In5AlAs6 (R3)

The starting structure is that of InAs (P6_3mc), with 1/6 of the In replaced by Al in one ordered arrangement.

How was it computed?
We optimised the atoms and lattice with plane-wave HSE06 in VASP, keeping the symmetry. For comparison we relaxed it with r2SCAN (VASP) and the machine-learned potential PET-OMAD-S.

Computing times, on virtual CPUs of a shared Intel Xeon server
Method | k-points | One run
HSE06 (VASP) | 2×2×2 | 4.8 min on 4 CPUs
r2SCAN (VASP) | 4×4×4 | 3.5 min on 2 CPUs
MGGAC (VASP) | 4×4×4 | 6.3 min on 1 CPU
r2SCANh (VASP) | 2×2×2 | 2.6 min on 6 CPUs
PET-OMAD-S | n/a | under 1 s on 1 CPU
One run is the wall time to compute the 12-atom cell from scratch, at fixed geometry with those k-points, plus any analysis of its bands, orbitals and charges, which differs between methods. Semilocal runs correct the energies, forces and stresses of HSE06 (VASP) for a coarse k-mesh, and a single run's time leaves them out.

The HSE06 k-mesh is coarse, which can put its gap about 0.05 eV off.

What does the calculation predict?
Band gap (eV): HSE06 gives 0.83, r2SCAN gives 0.49
Formation energy (eV/atom): HSE06 gives −0.404, r2SCAN gives −0.420, PET-OMAD-S gives −0.229
Volume per atom (Å³): HSE06 gives 27.37, r2SCAN gives 27.43, PET-OMAD-S gives 27.27
Bulk modulus (GPa): PET-OMAD-S gives 55
Harmonic-mean electron mass (m_e): r2SCAN gives 0.037
Harmonic-mean hole mass (m_e): r2SCAN gives 0.10

In HSE06 the gap is direct; the valence edge is mainly As p; the conduction edge is mainly As s and In s. MGGAC in the program VASP disagrees on the band gap, giving 1.44 eV. PBEsol in the program GPAW disagrees on the band gap, giving 0.04 eV. The tight-binding model GFN1-xTB has no result, as it failed a test of convergence.

What is known of its stability?
At 0 K, PET-OMAD-S finds no imaginary vibration at the zone centre.

Where are the atoms?
Trigonal, R3 (No. 146, hexagonal axes), with a = 7.367 Å, c = 20.966 Å
Al 3a (0, 0, 0.3334)
As 9b (0.3299, 0.3481, 0.0400), 3a (0, 0, 0.8719), 3a (0, 0, 0.5439), 3a (0, 0, 0.2142)
In 9b (0.3280, 0.3329, 0.1663), 3a (0, 0, 0.9976), 3a (0, 0, 0.6693)